Relaxed structures: MoRe2Se4

In MoRe2Se4, one Re atom in 8 (site 2 of 4) was replaced by Ru or W. All runs used one cell of 28 atoms, in which the atoms and the lattice relaxed.

MoRe2Se4 (P1), relaxed in r2SCAN (VASP):
28
Lattice="-0.8262 6.2522 6.7023 -6.2893 -6.717 0.0093 6.3396 -0.4644 6.6978" pbc="T T T"
Se -5.033 -5.365 1.459
Re -3.848 -3.147 1.613
Se -2.57 -0.947 1.792
Re -2.885 -5.295 2.766
Mo -1.601 -2.975 3.028
Re -5.073 -4.185 3.682
Mo -3.784 -1.871 3.95
Se -0.771 -5.224 4.199
Se -1.209 1.493 4.197
Se 2.175 0.525 4.872
Re -2.832 -4.03 5.089
Se -1.632 -1.833 5.297
Se -5.064 -2.931 5.895
Se 1.663 -2.931 5.888
Se -2.457 1.993 7.515
Se 4.271 1.993 7.508
Se 0.868 0.888 8.154
Re 2.053 3.105 8.308
Se -2.958 -1.411 8.497
Se 0.437 -2.481 9.231
Se -0.001 4.236 9.229
Re 3.016 0.957 9.461
Mo 4.3 3.277 9.723
Re 0.829 2.067 10.377
Mo 2.117 4.381 10.646
Se 1.787 0.06 11.577
Re 3.069 2.223 11.785
Se 4.269 4.42 11.992

MoRe2Se4 (P1), relaxed in PBEsol (VASP):
28
Lattice="-0.7863 6.1702 6.6126 -6.2093 -6.6297 -0.0177 6.2594 -0.432 6.6114" pbc="T T T"
Se -4.979 -5.311 1.396
Re -3.782 -3.106 1.536
Se -2.487 -0.944 1.717
Re -2.845 -5.254 2.716
Mo -1.538 -2.939 2.974
Re -5.034 -4.118 3.606
Mo -3.726 -1.805 3.87
Se -0.767 -5.182 4.161
Se -1.185 1.434 4.17
Se 2.113 0.529 4.855
Re -2.799 -3.967 5.038
Se -1.588 -1.781 5.225
Se -5.034 -2.842 5.781
Se 1.593 -2.828 5.789
Se -2.344 1.934 7.41
Se 4.283 1.947 7.418
Se 0.862 0.873 8.017
Re 2.059 3.078 8.157
Se -2.855 -1.39 8.32
Se 0.451 -2.374 9.053
Se 0.033 4.242 9.062
Re 2.996 0.93 9.337
Mo 4.304 3.245 9.595
Re 0.808 2.066 10.227
Mo 2.115 4.379 10.491
Se 1.745 0.083 11.458
Re 3.042 2.217 11.659
Se 4.253 4.403 11.846

Ru substituting for Re (site 2 of 4) in MoRe2Se4 (P1), 1 in 8, spin-polarized, relaxed in r2SCAN (VASP):
28
Lattice="-0.8417 6.29 6.7232 -6.2688 -6.737 0.0068 6.3021 -0.4473 6.6815" pbc="T T T"
Se -4.987 -5.361 1.486
Re -3.839 -3.142 1.625
Se -2.57 -0.937 1.8
Ru -2.86 -5.304 2.756
Mo -1.604 -2.969 3.033
Re -5.058 -4.183 3.689
Mo -3.784 -1.863 3.958
Se -0.793 -5.214 4.187
Se -1.21 1.496 4.217
Se 2.13 0.536 4.917
Re -2.841 -4.031 5.088
Se -1.635 -1.831 5.303
Se -5.064 -2.927 5.893
Se 1.653 -2.916 5.87
Se 4.241 1.996 7.506
Se -2.487 2.06 7.519
Se 0.822 0.905 8.165
Re 2.021 3.118 8.305
Se -2.985 -1.432 8.482
Se 0.404 -2.451 9.22
Se -0.032 4.273 9.224
Re 2.976 0.98 9.467
Mo 4.264 3.301 9.707
Re 0.794 2.106 10.381
Mo 2.088 4.436 10.632
Se 1.753 0.096 11.583
Re 3.042 2.268 11.78
Se 4.245 4.468 11.968

Ru substituting for Re (site 2 of 4) in MoRe2Se4 (P1), 1 in 8, spin-polarized, relaxed in PBEsol (VASP):
28
Lattice="-0.7949 6.2003 6.62 -6.1837 -6.6417 -0.0255 6.2233 -0.4152 6.5889" pbc="T T T"
Se -4.936 -5.305 1.414
Re -3.771 -3.1 1.537
Se -2.482 -0.932 1.71
Ru -2.822 -5.264 2.702
Mo -1.536 -2.932 2.971
Re -5.018 -4.107 3.601
Mo -3.72 -1.791 3.866
Se -0.782 -5.173 4.14
Se -1.181 1.435 4.183
Se 2.091 0.541 4.864
Re -2.8 -3.958 5.029
Se -1.586 -1.769 5.221
Se -5.031 -2.828 5.768
Se 1.579 -2.816 5.764
Se -2.363 1.978 7.41
Se 4.266 1.956 7.408
Se 0.836 0.89 7.996
Re 2.04 3.094 8.136
Se -2.865 -1.39 8.291
Se 0.427 -2.333 9.024
Se 0.011 4.271 9.042
Re 2.964 0.95 9.328
Mo 4.279 3.268 9.574
Re 0.775 2.096 10.21
Mo 2.093 4.422 10.467
Se 1.713 0.114 11.445
Re 3.016 2.251 11.645
Se 4.231 4.44 11.819

W substituting for Re (site 2 of 4) in MoRe2Se4 (P1), 1 in 8, relaxed in r2SCAN (VASP):
28
Lattice="-0.8057 6.2621 6.6916 -6.3199 -6.7346 -0.0064 6.3786 -0.4575 6.7034" pbc="T T T"
Se -5.065 -5.392 1.443
Re -3.851 -3.161 1.618
Se -2.57 -0.951 1.797
W -2.901 -5.334 2.742
Mo -1.586 -2.974 3.023
Re -5.094 -4.2 3.669
Mo -3.807 -1.874 3.942
Se -0.751 -5.213 4.163
Se -1.209 1.486 4.177
Se 2.176 0.524 4.9
Re -2.848 -4.032 5.06
Se -1.655 -1.803 5.273
Se -5.092 -2.948 5.877
Se 1.687 -2.928 5.889
Se -2.424 2.015 7.489
Se 4.306 1.991 7.498
Se 0.9 0.887 8.159
Re 2.091 3.102 8.3
Se -2.949 -1.447 8.46
Se 0.452 -2.484 9.239
Se 0.041 4.249 9.219
Re 3.055 0.959 9.456
Mo 4.345 3.278 9.706
Re 0.872 2.076 10.378
Mo 2.158 4.4 10.633
Se 1.83 0.075 11.582
Re 3.12 2.238 11.773
Se 4.311 4.441 11.974

W substituting for Re (site 2 of 4) in MoRe2Se4 (P1), 1 in 8, relaxed in PBEsol (VASP):
28
Lattice="-0.7421 6.1627 6.5888 -6.2347 -6.6426 -0.0424 6.3004 -0.4227 6.626" pbc="T T T"
Se -5 -5.329 1.361
Re -3.775 -3.118 1.514
Se -2.476 -0.96 1.701
W -2.846 -5.283 2.691
Mo -1.512 -2.939 2.963
Re -5.046 -4.132 3.58
Mo -3.729 -1.814 3.848
Se -0.744 -5.174 4.14
Se -1.17 1.416 4.139
Se 2.119 0.534 4.885
Re -2.805 -3.97 5.018
Se -1.595 -1.768 5.209
Se -5.05 -2.866 5.754
Se 1.606 -2.821 5.792
Se -2.276 1.947 7.365
Se 4.343 1.938 7.409
Se 0.916 0.859 8.013
Re 2.118 3.063 8.139
Se -2.822 -1.432 8.275
Se 0.488 -2.374 9.049
Se 0.098 4.247 9.045
Re 3.054 0.918 9.327
Mo 4.371 3.235 9.579
Re 0.867 2.064 10.217
Mo 2.174 4.39 10.472
Se 1.809 0.09 11.457
Re 3.108 2.223 11.646
Se 4.309 4.42 11.826
